Relaxed structures: Zr2S3Te

One point defect at a time was put into Zr2S3Te: S vacancy (site 1 of 3); Te vacancy. The perfect cell has 36 atoms. Its lattice was held, and the atoms relaxed.

Zr2S3Te (C2/m), relaxed in r2SCAN+D3(BJ):
{"group": "C2/m", "cell": {"a": 14.126, "b": 3.751, "c": 12.953, "beta": 117.51}, "sites": [["S", "4i", 0.1373, 0.5, 0.4869], ["S", "4i", 0.1381, 0.5, 0.9861], ["S", "4i", 0.1382, 0, 0.7343], ["Te", "4i", 0.101, 0, 0.2159], ["Zr", "4i", 0.2453, 0, 0.62], ["Zr", "4i", 0.247, 0.5, 0.8765]]}

Zr2S3Te (C2/m), relaxed in rVV10:
{"group": "C2/m", "cell": {"a": 14.13, "b": 3.773, "c": 13.058, "beta": 117.77}, "sites": [["S", "4i", 0.1345, 0.5, 0.4843], ["S", "4i", 0.1351, 0, 0.7327], ["S", "4i", 0.1363, 0.5, 0.9859], ["Te", "4i", 0.0992, 0, 0.2151], ["Zr", "4i", 0.2428, 0, 0.6188], ["Zr", "4i", 0.246, 0.5, 0.8762]]}

A neutral S vacancy (site 1 of 3) in Zr2S3Te (C2/m), 36-atom cell, relaxed in r2SCAN+D3(BJ):
35
Lattice="7.0603 -5.6267 -0.1889 -7.0603 -5.6267 0.1889 -1.3858 -5.6267 -11.4548" pbc="T T T"
S -3.379 -14.893 -11.088
S -3.379 -11.365 -11.088
Zr 1.42 -13.129 -10.193
Zr 1.368 -9.327 -10.065
Zr -5.692 -11.304 -9.876
Te -1.209 -13.129 -9
Te -1.279 -9.369 -8.972
Te -1.279 -5.635 -8.972
S 2.19 -11.273 -8.555
S 2.191 -7.502 -8.499
S -4.87 -9.358 -8.366
Zr 0.057 -11.201 -7.222
Zr 0.012 -7.502 -7.099
Zr -7.004 -9.43 -7.033
S 4.876 -9.313 -5.988
S -2.184 -11.318 -5.799
S -2.237 -7.502 -5.812
S 0.833 -9.375 -5.63
S 0.833 -5.63 -5.63
S -6.042 -7.502 -5.545
Zr 6.013 -7.502 -4.713
Zr -1.425 -9.396 -4.331
Zr -1.425 -5.609 -4.331
S -3.599 -9.418 -2.926
S -3.599 -5.586 -2.926
Te -0.243 -11.285 -2.471
Te -0.208 -7.502 -2.473
Te -0.243 -3.719 -2.471
Zr -2.911 -7.502 -1.349
Zr 4.289 -5.342 -1.304
Zr -2.772 -4.036 -1.115
S 2.03 -9.426 -0.277
S 2.03 -5.579 -0.277
S 1.962 -1.876 -0.226
S -2.105 -1.876 0.055

A neutral S vacancy (site 1 of 3) in Zr2S3Te (C2/m), 36-atom cell, relaxed in rVV10:
35
Lattice="7.0618 -5.66 -0.2192 -7.0618 -5.66 0.2192 -1.3386 -5.66 -11.5182" pbc="T T T"
S -3.421 -7.547 -11.441
S -3.313 -14.991 -11.148
S -3.313 -11.423 -11.148
Zr 1.467 -13.207 -10.254
Zr 1.418 -9.381 -10.126
Zr -5.644 -11.372 -9.907
Te -1.192 -13.207 -9.054
Te -1.261 -9.424 -9.027
Te -1.261 -5.67 -9.027
S 2.26 -11.34 -8.598
S 2.265 -7.547 -8.545
S -4.802 -9.414 -8.379
Zr 0.11 -11.264 -7.257
Zr 0.068 -7.547 -7.123
Zr -6.952 -9.489 -7.038
S 4.871 -9.372 -6.07
S -2.191 -11.382 -5.851
S -2.232 -7.547 -5.867
S 0.883 -9.432 -5.638
S 0.883 -5.661 -5.638
S -6 -7.547 -5.525
Zr 6.015 -7.547 -4.777
Zr -1.431 -9.456 -4.363
Zr -1.431 -5.638 -4.363
S -3.624 -9.477 -2.949
S -3.624 -5.617 -2.949
Te -0.216 -11.353 -2.478
Te -0.179 -7.547 -2.475
Te -0.216 -3.741 -2.478
Zr -2.916 -7.547 -1.362
Zr 4.279 -5.384 -1.338
Zr -2.783 -4.049 -1.119
S 2.003 -9.477 -0.291
S 2.003 -5.616 -0.291
S 1.943 -1.887 -0.239

A neutral Te vacancy in Zr2S3Te (C2/m), 36-atom cell, relaxed in r2SCAN+D3(BJ):
35
Lattice="7.0603 -5.6267 -0.1889 -7.0603 -5.6267 0.1889 -1.3858 -5.6267 -11.4548" pbc="T T T"
S -3.274 -11.253 -11.305
S -3.425 -15.001 -11.235
S -3.425 -7.506 -11.235
Zr 1.46 -13.131 -10.108
Zr -5.319 -11.253 -10.106
Zr 1.46 -9.376 -10.108
Te -1.204 -13.255 -8.939
Te -1.204 -9.252 -8.939
S 2.172 -11.253 -8.501
S 2.133 -7.439 -8.507
S -4.928 -9.441 -8.318
Zr -0.056 -11.253 -7.15
Zr 0.15 -7.718 -6.936
Zr -6.91 -9.162 -6.748
S 4.894 -9.36 -6.086
S -2.308 -11.253 -5.854
S -2.166 -7.52 -5.897
S 0.817 -5.627 -5.701
S 0.883 -9.488 -5.514
S -6.177 -7.392 -5.325
Zr 5.566 -7.458 -4.488
Zr -1.432 -5.627 -4.363
Zr -1.494 -9.422 -4.3
S 3.401 -7.479 -3.151
S -3.659 -9.401 -2.962
S -3.594 -5.627 -2.991
Te -0.209 -11.253 -2.483
Te -0.208 -7.506 -2.489
Te -0.208 -3.747 -2.489
Zr 4.176 -5.627 -1.488
Zr -2.86 -7.548 -1.428
Zr -2.86 -3.706 -1.428
S 2.04 -9.453 -0.211
S 1.988 -5.627 -0.205
S 2.04 -1.801 -0.211

A neutral Te vacancy in Zr2S3Te (C2/m), 36-atom cell, relaxed in rVV10:
35
Lattice="7.0618 -5.66 -0.2192 -7.0618 -5.66 0.2192 -1.3386 -5.66 -11.5182" pbc="T T T"
S -3.353 -15.089 -11.282
S -3.209 -11.32 -11.347
S -3.353 -7.551 -11.282
Zr 1.516 -13.209 -10.165
Zr 1.516 -9.431 -10.165
Zr -5.278 -11.32 -10.142
Te -1.188 -13.335 -9.002
Te -1.188 -9.305 -9.002
S 2.243 -11.32 -8.541
S 2.199 -7.482 -8.549
S -4.862 -9.498 -8.33
Zr -0.009 -11.32 -7.191
Zr 0.193 -7.753 -6.974
Zr -6.869 -9.227 -6.754
S 4.894 -9.417 -6.172
S -2.167 -7.563 -5.952
S -2.306 -11.32 -5.907
S 0.868 -5.66 -5.705
S 0.929 -9.538 -5.535
S -6.133 -7.442 -5.316
Zr 5.561 -7.503 -4.551
Zr -1.437 -5.66 -4.396
Zr -1.501 -9.477 -4.332
S 3.382 -7.523 -3.198
S -3.68 -9.457 -2.979
S -3.615 -5.66 -3.009
Te -0.174 -11.32 -2.497
Te -0.179 -7.549 -2.492
Te -0.179 -3.771 -2.492
Zr 4.178 -5.66 -1.509
Zr -2.865 -7.594 -1.431
Zr -2.865 -3.726 -1.431
S 2.017 -9.506 -0.222
S 1.97 -5.66 -0.217
S 2.017 -1.814 -0.222
